Relaxed structures: MnFePtGa

Films of MnFePtGa with (110) faces were cut to different thicknesses. Each has the bulk's composition, and bare surfaces. The in-plane lattice was held at the bulk's, and all atoms relaxed.

The (110) surface of MnFePtGa (F-43m), 4.2 Å film, spin-polarized, relaxed in PBE (GPAW):
8
Lattice="5.9888 0 0 0 4.2347 0 0 0 15.1139" pbc="T T F"
Ga 3.064 2.117 6.222
Mn 5.942 2.117 6.192
Pt 1.556 0 6.621
Fe 4.41 0 6.785
Fe 1.415 2.117 8.329
Pt 4.55 2.117 8.493
Ga 0.07 0 8.892
Mn 2.948 0 8.922

The (110) surface of MnFePtGa (F-43m), 6.3 Å film, spin-polarized, relaxed in PBE (GPAW):
12
Lattice="5.9888 0 0 0 4.2347 0 0 0 17.2277" pbc="T T F"
Ga 3.017 2.117 6.341
Mn 5.96 2.117 6.412
Fe 4.407 0 6.505
Pt 1.523 0 6.551
Ga 0.01 0 8.614
Mn 3.036 0 8.614
Fe 1.557 2.117 8.614
Pt 4.509 2.117 8.614
Pt 1.523 0 10.676
Fe 4.407 0 10.723
Mn 5.96 2.117 10.816
Ga 3.017 2.117 10.887

The (110) surface of MnFePtGa (F-43m), 8.5 Å film, spin-polarized, relaxed in PBE (GPAW):
16
Lattice="5.9888 0 0 0 4.2347 0 0 0 19.3416" pbc="T T F"
Ga 3.011 2.117 6.316
Mn 5.962 2.117 6.389
Fe 4.392 0 6.515
Pt 1.528 0 6.563
Ga 0.016 0 8.65
Mn 3.02 0 8.648
Fe 1.528 2.117 8.566
Pt 4.5 2.117 8.569
Mn 0.025 2.117 10.694
Ga 3.01 2.117 10.692
Pt 1.506 0 10.772
Fe 4.522 0 10.776
Fe 1.397 2.117 12.826
Pt 4.523 2.117 12.778
Ga 0.016 0 13.026
Mn 2.967 0 12.952
